Crystal record: LuYAl2O6 (I-42m)

This crystal was built from LaYAl2O6 (I-42m; itself made from LaAlO3 by substitution) by replacing La by Lu.

Structure relaxed by PBEsol in a DFT program. Also run on that structure: the hybrid PBE0. Relaxed separately: the machine-learned potential SevenNet-0+D3(BJ).

Computing times, on virtual CPUs of a shared Intel Xeon (Granite Rapids) server
Method | k-points | One run
PBEsol | 7×7×7 | 61 s on 1 CPU
r2SCAN | 7×7×7 | 35 s on 1 CPU
PBE0 | 4×4×4 | 1.7 min on 2 CPUs
SevenNet-0+D3(BJ) | n/a | under 1 s on 1 CPU
One run is the wall time to compute the 10-atom cell from scratch, at fixed geometry with those k-points, plus any analysis of its bands, orbitals and charges, which differs between methods.

A machine-learned potential finds that this structure, once disturbed, distorts and gains at least 77 meV per atom.

data_LuYAl2O6
_symmetry_space_group_name_H-M 'I-42m'
_symmetry_Int_Tables_number 121
_cell_length_a 5.173
_cell_length_b 5.173
_cell_length_c 7.388
_cell_angle_alpha 90
_cell_angle_beta 90
_cell_angle_gamma 90
loop_
_atom_site_label
_atom_site_fract_x
_atom_site_fract_y
_atom_site_fract_z
O1 0.3132 0.3132 0.2459
O2 0 0.5 0
Al1 0 0.5 0.25
Y1 0 0 0
Lu1 0 0 0.5

Y has 8 O at 2.32 to 2.59 Å; Lu has 8 O at 2.27 to 2.59 Å; Al has 6 O at 1.85 to 1.89 Å.

At 0 K, SevenNet-0+D3(BJ) finds it unstable, with imaginary vibration at the zone centre (down to 174i cm⁻¹).

Property | Method and value
Band gap (eV) | PBEsol gives 3.76, PBE0 gives 6.22
Formation energy (eV/atom) | PBEsol gives −3.335, SevenNet-0+D3(BJ) gives −3.420
Volume per atom (Å³) | PBEsol gives 9.89, SevenNet-0+D3(BJ) gives 9.95
Harmonic-mean electron mass (m_e) | PBEsol gives 0.684
Harmonic-mean hole mass (m_e) | PBEsol gives 1.02

In PBEsol the gap is direct; the valence edge is mainly O p; the conduction edge is mainly Y d and Lu d.